Computed properties of Ni5SiP (P4/mmm)

The starting structure is a calculated one from the Alexandria database (agm002242162).

Method
Structure relaxed by r2SCAN in our DFT code. Also run on that structure: the hybrid HSE06 (our DFT code). Relaxed separately: PBEsol (our DFT code).

Computing times, on virtual CPUs of a shared AMD EPYC server
Method | k-points | One run
r2SCAN (our DFT code) | 11×11×7 | 39 s on 1 CPU
r2SCAN (VASP) | 11×11×7 | not given
PBEsol (our DFT code) | 11×11×7 | 30 s on 1 CPU
r2SCAN+rVV10 (our DFT code) | 11×11×7 | 31 s on 1 CPU
rMS-RPBEl (VASP) | 11×11×7 | not given
HSE06 (our DFT code) | 9×9×6 | 42 s on 6 CPUs
HSEsol (our DFT code) | 9×9×6 | 38 s on 6 CPUs
One run is the wall time to compute the 7-atom cell from scratch, at fixed geometry with those k-points, plus any analysis of its bands, orbitals and charges, which differs between methods.

The properties listed below are for a state with no moment on Ni. The formation energy's elemental references include orthorhombic P. HSE06 tends to make a metal's bands too wide and its moments too large, so a GGA is often nearer to measurement. The density of states is a broadened average over interpolated bands, and can be 20% or more from the value at the Fermi level itself.

Properties
Property | r2SCAN | HSE06 | PBEsol
Formation energy (eV/atom) | −0.497 | n/a | −0.563
Volume per atom (Å³) | 10.91 | n/a | 10.85
Bulk modulus (GPa) | n/a | n/a | 228
Density of states at E_F (states/eV per atom) | 0.55 | 0.39 | 0.57
Shear modulus (GPa) | n/a | n/a | 89

It has no band gap in r2SCAN, and the states at the Fermi level are mainly Ni d. It has none in HSE06 or HSEsol either.

Stability
At 0 K, PBEsol finds no imaginary vibration at the zone centre, though the machine-learned potential MACE-MPA-0 finds a vibration that is very soft or unstable.

Structure
The crystal is tetragonal (P4/mmm). Its primitive cell in JSON:
{"lattice_angstrom": [[3.5616, 0.0, 0.0], [0.0, 3.5616, 0.0], [0.0, 0.0, 6.0212]], "species": ["Si", "P", "Ni", "Ni", "Ni", "Ni", "Ni"], "fractional": [[0.5, 0.5, 0.0], [0.0, 0.0, 0.5], [0.0, 0.0, 0.0], [0.0, 0.5, 0.2798], [0.0, 0.5, 0.7202], [0.5, 0.0, 0.2798], [0.5, 0.0, 0.7202]]}